Crystal record: Hf5WN6 (P4/mmm)

Hf5WN6 was derived from Hf5TiN6 (P4/mmm; itself made from HfN by substitution) by replacing Ti by W.

Method
VASP relaxed the cell in PBEsol, with PBE PAW potentials (N, Hf_pv, W_sv), a 520 eV cutoff, Gaussian smearing of 0.1 eV. A copy was also relaxed with the machine-learned potential MACE-MPA-0.

Computing times, on virtual CPUs of a shared server
Method | k-points | One run
PBEsol (VASP) | 10×10×2 | 3.1 min on 1 CPU
SCAN (VASP) | 10×10×2 | 3.9 min on 2 CPUs
HSE06 (VASP) | 6×6×1 | 8.6 min on 8 CPUs
MACE-MPA-0 | n/a | under 1 s on 1 CPU
One run is the wall time to compute the 12-atom cell from scratch, at fixed geometry with those k-points, plus any analysis of its bands, orbitals and charges, which differs between methods.

A machine-learned potential finds that this structure, once disturbed, distorts and gains at least 21 meV per atom. The density of states is a broadened average over interpolated bands, and can be 20% or more from the value at the Fermi level itself.

Structure
{"space_group": "P4/mmm (No. 123)", "abc_angstrom": [3.151, 3.151, 13.413], "angles": [90, 90, 90], "sites": [["N", "2g", 0, 0, 0.166], ["N", "1c", 0.5, 0.5, 0], ["N", "2h", 0.5, 0.5, 0.3303], ["N", "1b", 0, 0, 0.5], ["W", "1a", 0, 0, 0], ["Hf", "2g", 0, 0, 0.3331], ["Hf", "2h", 0.5, 0.5, 0.1602], ["Hf", "1d", 0.5, 0.5, 0.5]]}

Stability
At 0 K, MACE-MPA-0 finds it unstable, with imaginary vibration in a supercell of 48 atoms (down to 131i cm⁻¹).

Properties
Property | PBEsol | MACE-MPA-0
Formation energy (eV/atom) | −1.650 | −1.524
Volume per atom (Å³) | 11.10 | 11.44
Bulk modulus (GPa) | n/a | 302
Density of states within 0.4 eV of E_F (states/eV per atom) | 0.37 | n/a

It has no band gap in PBEsol, and the states at the Fermi level are mainly Hf d and W d.